Monoclinic TlAsP2O6 from first principles

TlAsP2O6 was modelled from TlSbP2S6 (P21) by replacing Sb by As, then replacing S by O.

How was it computed?
The geometry is from PBEsol (VASP, 520 eV cutoff) under symmetry constraints. Single-point runs followed with the hybrid HSE06 (VASP).

Computing times, on virtual CPUs of a shared Intel Xeon server
Method | k-points | One run
PBEsol (VASP) | 4×3×3 | not given
r2SCAN (GPAW) | 4×3×3 | 22 min on 8 CPUs
MN15 (VASP) | 2×2×2 | not given
HSE06 (VASP) | 2×2×2 | not given
One run is the wall time to compute the 20-atom cell from scratch, at fixed geometry with those k-points, plus any analysis of its bands, orbitals and charges, which differs between methods.

An atom moved by 1.1 Å as the cell relaxed, so its bonds may not be those that it was built with. The cell's proportions changed by 28% as it relaxed. Spin-orbit coupling is left out of the properties listed below, though the crystal holds Tl. The formation energy's elemental references include orthorhombic P.

Where are the atoms?
The crystal is monoclinic (P21). Its primitive cell in extended XYZ format, in Å:
20
Lattice="5.0974 0 -0.3187 0 7.2967 0 -0.4925 0 9.368" pbc="T T T"
P 0.689 2.329 3.348
P 3.915 5.978 5.701
P 1.478 3.582 1.703
P 3.127 7.231 7.346
O 0.197 5.384 6.121
O 4.407 1.736 2.928
O 0.328 4.448 1.229
O 4.276 0.799 7.821
O 0.781 3.387 4.544
O 3.824 7.036 4.505
O 2.237 2.756 0.7
O 2.368 6.404 8.349
O 1.744 1.195 3.736
O 2.861 4.843 5.314
O 2.197 0.753 6.348
O 2.408 4.401 2.701
As 1.399 5.102 4.225
As 3.206 1.454 4.825
Tl 1.182 7.241 0.692
Tl 3.422 3.592 8.357

What does the calculation predict?
Property | Method and value
Band gap (eV) | PBEsol gives 3.66, HSE06 gives 4.83
Formation energy (eV/atom) | PBEsol gives −1.631
Volume per atom (Å³) | PBEsol gives 17.36
Harmonic-mean hole mass (m_e) | PBEsol gives 2.62

In PBEsol the gap is nearly direct; the valence edge is mainly O p and Tl s; the conduction edge is mainly As p and O p. MN15 typically makes a semiconductor's gap 1.1 eV too wide. The hybrid MN15 in the program VASP disagrees on the band gap, giving 6.40 eV. The machine-learned potential MACE-MPA-0 has no result, as it relaxes the crystal to another structure.